Relaxed structures: Li3PO4

A uniaxial stress strained Li3PO4 along [100]. Positive strain is tensile. The atoms and the rest of the lattice relaxed, so that the only stress is the imposed one.

Li3PO4 (Pmn21), relaxed in mBEEF (VASP):
{"group": "Pmn2_1", "cell": {"a": 6.034, "b": 5.203, "c": 4.844}, "sites": [["Li", "2a", 0, 0.8437, 0.5084], ["Li", "4b", 0.2477, 0.6718, 0.0075], ["O", "2a", 0, 0.1797, 0.6852], ["O", "2a", 0, 0.8953, 0.1039], ["O", "4b", 0.2086, 0.3134, 0.1073], ["P", "2a", 0, 0.1747, 0.0018]]}

Li3PO4 (Pmn21), relaxed in LDA (SIESTA):
{"group": "Pmn2_1", "cell": {"a": 6.009, "b": 5.145, "c": 4.77}, "sites": [["Li", "2a", 0, 0.8398, 0.51], ["Li", "4b", 0.2472, 0.6724, 0.0087], ["O", "2a", 0, 0.1796, 0.6768], ["O", "2a", 0, 0.8886, 0.1051], ["O", "4b", 0.2116, 0.3157, 0.1092], ["P", "2a", 0, 0.1742, 0.0013]]}

Li3PO4 (Pmn21), -1% uniaxial strain along [100], relaxed in PBEsol (VASP):
{"group": "Pmn2_1", "cell": {"a": 6.036, "b": 5.247, "c": 4.853}, "sites": [["Li", "2a", 0, 0.8442, 0.5095], ["Li", "4b", 0.2468, 0.6721, 0.0084], ["O", "2a", 0, 0.1799, 0.6817], ["O", "2a", 0, 0.8947, 0.104], ["O", "4b", 0.2106, 0.3146, 0.1078], ["P", "2a", 0, 0.175, 0.0013]]}

Li3PO4 (Pmn21), -1% uniaxial strain along [100], relaxed in mBEEF (VASP):
{"group": "Pmn2_1", "cell": {"a": 5.972, "b": 5.209, "c": 4.856}, "sites": [["Li", "2a", 0, 0.8464, 0.5066], ["Li", "4b", 0.2485, 0.671, 0.0069], ["O", "2a", 0, 0.1805, 0.6865], ["O", "2a", 0, 0.896, 0.1038], ["O", "4b", 0.2103, 0.3139, 0.108], ["P", "2a", 0, 0.175, 0.0022]]}

Li3PO4 (Pmn21), -1% uniaxial strain along [100], relaxed in LDA (SIESTA):
{"group": "Pmn2_1", "cell": {"a": 5.949, "b": 5.164, "c": 4.781}, "sites": [["Li", "2a", 0, 0.842, 0.5093], ["Li", "4b", 0.2469, 0.6716, 0.008], ["O", "2a", 0, 0.1793, 0.6778], ["O", "2a", 0, 0.8904, 0.1057], ["O", "4b", 0.2132, 0.3163, 0.1093], ["P", "2a", 0, 0.1745, 0.0014]]}

Li3PO4 (Pmn21), -2% uniaxial strain along [100], relaxed in PBEsol (VASP):
{"group": "Pmn2_1", "cell": {"a": 5.975, "b": 5.266, "c": 4.863}, "sites": [["Li", "2a", 0, 0.8463, 0.509], ["Li", "4b", 0.2465, 0.6714, 0.0078], ["O", "2a", 0, 0.1798, 0.6827], ["O", "2a", 0, 0.8964, 0.1045], ["O", "4b", 0.2122, 0.3152, 0.1079], ["P", "2a", 0, 0.1754, 0.0014]]}

Li3PO4 (Pmn21), -2% uniaxial strain along [100], relaxed in LDA (SIESTA):
{"group": "Pmn2_1", "cell": {"a": 5.889, "b": 5.183, "c": 4.792}, "sites": [["Li", "2a", 0, 0.8442, 0.5086], ["Li", "4b", 0.2467, 0.6709, 0.0074], ["O", "2a", 0, 0.1791, 0.6788], ["O", "2a", 0, 0.8921, 0.1063], ["O", "4b", 0.2148, 0.317, 0.1095], ["P", "2a", 0, 0.1749, 0.0015]]}

Li3PO4 (Pmn21), -3% uniaxial strain along [100], relaxed in PBEsol (VASP):
{"group": "Pmn2_1", "cell": {"a": 5.914, "b": 5.285, "c": 4.874}, "sites": [["Li", "2a", 0, 0.8485, 0.5084], ["Li", "4b", 0.2462, 0.6708, 0.0071], ["O", "2a", 0, 0.1798, 0.6836], ["O", "2a", 0, 0.8982, 0.105], ["O", "4b", 0.2139, 0.3159, 0.108], ["P", "2a", 0, 0.1759, 0.0016]]}

Li3PO4 (Pmn21), -3% uniaxial strain along [100], relaxed in LDA (SIESTA):
{"group": "Pmn2_1", "cell": {"a": 5.829, "b": 5.202, "c": 4.803}, "sites": [["Li", "2a", 0, 0.8466, 0.5079], ["Li", "4b", 0.2464, 0.6701, 0.0067], ["O", "2a", 0, 0.179, 0.6798], ["O", "2a", 0, 0.8939, 0.1068], ["O", "4b", 0.2164, 0.3177, 0.1096], ["P", "2a", 0, 0.1753, 0.0017]]}

Li3PO4 (Pmn21), -3% uniaxial strain along [100], other dimensions held, relaxed in PBEsol (VASP):
{"group": "Pmn2_1", "cell": {"a": 5.914, "b": 5.229, "c": 4.842}, "sites": [["Li", "2a", 0, 0.8455, 0.5084], ["Li", "4b", 0.2465, 0.6708, 0.0071], ["O", "2a", 0, 0.1793, 0.6819], ["O", "2a", 0, 0.8948, 0.1056], ["O", "4b", 0.2139, 0.316, 0.1086], ["P", "2a", 0, 0.1751, 0.0016]]}

Li3PO4 (Pmn21), -3% uniaxial strain along [100], other dimensions held, relaxed in mBEEF (VASP):
{"group": "Pmn2_1", "cell": {"a": 5.852, "b": 5.199, "c": 4.845}, "sites": [["Li", "2a", 0, 0.8482, 0.5067], ["Li", "4b", 0.2495, 0.6689, 0.006], ["O", "2a", 0, 0.1807, 0.6863], ["O", "2a", 0, 0.8962, 0.1041], ["O", "4b", 0.2134, 0.3151, 0.1088], ["P", "2a", 0, 0.1751, 0.0021]]}

Li3PO4 (Pmn21), -3% uniaxial strain along [100], other dimensions held, relaxed in LDA (SIESTA):
{"group": "Pmn2_1", "cell": {"a": 5.829, "b": 5.145, "c": 4.77}, "sites": [["Li", "2a", 0, 0.8434, 0.508], ["Li", "4b", 0.2467, 0.6703, 0.0067], ["O", "2a", 0, 0.1784, 0.678], ["O", "2a", 0, 0.8905, 0.1074], ["O", "4b", 0.2164, 0.3177, 0.1102], ["P", "2a", 0, 0.1745, 0.0017]]}
